Monoclinic W2Ta2Ge3Si5 from first principles

This crystal was derived from W2Mo2Ge3Si5 (Pm; itself made from WSi2 by substitution) by replacing Mo by Ta.

Quantum ESPRESSO relaxed the cell in PBEsol, with GBRV 1.5 ultrasoft PBEsol pseudopotentials, cutoffs of 50 Ry for the orbitals and 400 Ry for the density, and Gaussian smearing of 0.1 eV. A copy was also relaxed with the machine-learned potential SevenNet-0.

Computing times, on virtual CPUs of a shared server
Method | k-points | One run
PBEsol (Quantum ESPRESSO) | 7×7×4 | 3.2 min on 8 CPUs
MS2 (VASP) | 7×7×4 | not given
SevenNet-0 | n/a | under 1 s on 1 CPU
One run is the wall time to compute the 12-atom cell from scratch, at fixed geometry with those k-points, plus any analysis of its bands, orbitals and charges, which differs between methods.

The density of states is a broadened average over interpolated bands, and can be 20% or more from the value at the Fermi level itself.

The crystal is monoclinic (Pm). Its primitive cell in extended XYZ format, in Å:
12
Lattice="0 4.658 0.0155 4.6231 0 0 0 -0.0477 -8.0272" pbc="T T T"
Si 0 2.316 -1.322
Si 0 2.283 -6.699
Si 2.312 1.161 -4.676
Si 2.312 1.122 -7.368
Si 2.312 3.492 -0.642
Ge 0 0.001 -2.656
Ge 0 4.625 -5.347
Ge 2.312 3.457 -3.335
Ta 0 4.651 0.012
Ta 2.312 3.448 -6.029
W 0 2.292 -4.013
W 2.312 1.167 -1.972

Formation energy (eV/atom): PBEsol gives −0.334, SevenNet-0 gives −0.263
Volume per atom (Å³): PBEsol gives 14.40, SevenNet-0 gives 14.95
Bulk modulus (GPa): SevenNet-0 gives 169
Density of states within 0.4 eV of E_F (states/eV per atom): PBEsol gives 0.25

It has no band gap in PBEsol, and the states at the Fermi level are mainly Ta d and W d.

At 0 K, SevenNet-0 finds no imaginary vibration in a supercell of 48 atoms.